Crystal record: Ge2Bi2STe4 (R3m)

The starting structure is that of Ge2Bi2Te5 (R3m), with 1/5 of the Te replaced by S in one ordered arrangement.

We optimised the atoms and lattice with plane-wave rev-vdW-DF2 in VASP, keeping the symmetry. We then ran r2SCAN+rVV10 (VASP) on the result.

Computing times, on virtual CPUs of a shared server
Method | k-points | One run
rev-vdW-DF2 (VASP) | 9×9×9 | 3.4 min on 16 CPUs
r2SCAN+rVV10 (VASP) | 9×9×9 | 18 min on 2 CPUs
One run is the wall time to compute the 9-atom cell from scratch, at fixed geometry with those k-points, plus any analysis of its bands, orbitals and charges, which differs between methods.

Spin-orbit coupling is left out of the properties listed below, though the crystal holds Bi and Te. The formation energy's elemental references include the S8 molecule.

Property | rev-vdW-DF2 | r2SCAN+rVV10
Band gap (eV) | 0.45 | 0.63
Formation energy (eV/atom) | −0.159 | n/a
Volume per atom (Å³) | 30.12 | n/a
Harmonic-mean electron mass (m_e) | n/a | 0.226
Harmonic-mean hole mass (m_e) | n/a | 0.56

In rev-vdW-DF2 the gap is indirect; the valence edge is mainly S p and Te p.

The crystal is trigonal (R3m). Its primitive cell in POSCAR format:
Ge2Bi2STe4
1.0
-4.2094 0 0
2.1047 -3.6454 0
2.1047 1.2152 17.6677
S Ge Te Bi
1 2 4 2
Direct
0.1969 0.5984 0.7953
0.8266 0.9133 0.74
0.0209 0.5104 0.5313
0.7909 0.3955 0.1864
0.4095 0.2048 0.6143
0.6072 0.8036 0.4108
0.9719 0.986 0.9579
0.2024 0.1012 0.3036
0.3736 0.6868 0.0604

Bi has 6 Te at 3.03 to 3.30 Å.